Relaxed structures: RuSi

Biaxial strain was applied to RuSi in the (001) plane. Positive strain is tensile. The atoms and the rest of the lattice relaxed, so that the only stress is the imposed one.

RuSi (Pm-3m), -2% biaxial strain in the (001) plane, relaxed in PBEsol (GPAW):
{"group": "P4/mmm", "cell": {"a": 2.857, "c": 2.952}, "sites": [["Ru", "1a", 0, 0, 0], ["Si", "1d", 0.5, 0.5, 0.5]]}

RuSi (Pm-3m), -2% biaxial strain in the (001) plane, relaxed in optB88-vdW (CP2K):
{"group": "P4/mmm", "cell": {"a": 2.895, "c": 2.987}, "sites": [["Ru", "1a", 0, 0, 0], ["Si", "1d", 0.5, 0.5, 0.5]]}

RuSi (Pm-3m), -1% biaxial strain in the (001) plane, relaxed in PBEsol (GPAW):
{"group": "P4/mmm", "cell": {"a": 2.886, "c": 2.933}, "sites": [["Ru", "1a", 0, 0, 0], ["Si", "1d", 0.5, 0.5, 0.5]]}

RuSi (Pm-3m), -1% biaxial strain in the (001) plane, relaxed in optB88-vdW (CP2K):
{"group": "P4/mmm", "cell": {"a": 2.925, "c": 2.97}, "sites": [["Ru", "1a", 0, 0, 0], ["Si", "1d", 0.5, 0.5, 0.5]]}

RuSi (Pm-3m), +1% biaxial strain in the (001) plane, relaxed in PBEsol (GPAW):
{"group": "P4/mmm", "cell": {"a": 2.944, "c": 2.899}, "sites": [["Ru", "1a", 0, 0, 0], ["Si", "1d", 0.5, 0.5, 0.5]]}

RuSi (Pm-3m), +1% biaxial strain in the (001) plane, relaxed in optB88-vdW (CP2K):
{"group": "P4/mmm", "cell": {"a": 2.984, "c": 2.94}, "sites": [["Ru", "1a", 0, 0, 0], ["Si", "1d", 0.5, 0.5, 0.5]]}

RuSi (Pm-3m), +2% biaxial strain in the (001) plane, relaxed in PBEsol (GPAW):
{"group": "P4/mmm", "cell": {"a": 2.973, "c": 2.885}, "sites": [["Ru", "1a", 0, 0, 0], ["Si", "1d", 0.5, 0.5, 0.5]]}

RuSi (Pm-3m), +2% biaxial strain in the (001) plane, relaxed in r2SCAN (VASP):
{"group": "P4/mmm", "cell": {"a": 2.975, "c": 2.887}, "sites": [["Ru", "1a", 0, 0, 0], ["Si", "1d", 0.5, 0.5, 0.5]]}

RuSi (Pm-3m), +2% biaxial strain in the (001) plane, relaxed in optB88-vdW (CP2K):
{"group": "P4/mmm", "cell": {"a": 3.013, "c": 2.928}, "sites": [["Ru", "1a", 0, 0, 0], ["Si", "1d", 0.5, 0.5, 0.5]]}

RuSi (Pm-3m), +2% biaxial strain in the (001) plane, other dimensions held, relaxed in PBEsol (GPAW):
{"group": "P4/mmm", "cell": {"a": 2.973, "c": 2.915}, "sites": [["Ru", "1a", 0, 0, 0], ["Si", "1d", 0.5, 0.5, 0.5]]}

RuSi (Pm-3m), +2% biaxial strain in the (001) plane, other dimensions held, relaxed in optB88-vdW (CP2K):
{"group": "P4/mmm", "cell": {"a": 3.013, "c": 2.954}, "sites": [["Ru", "1a", 0, 0, 0], ["Si", "1d", 0.5, 0.5, 0.5]]}
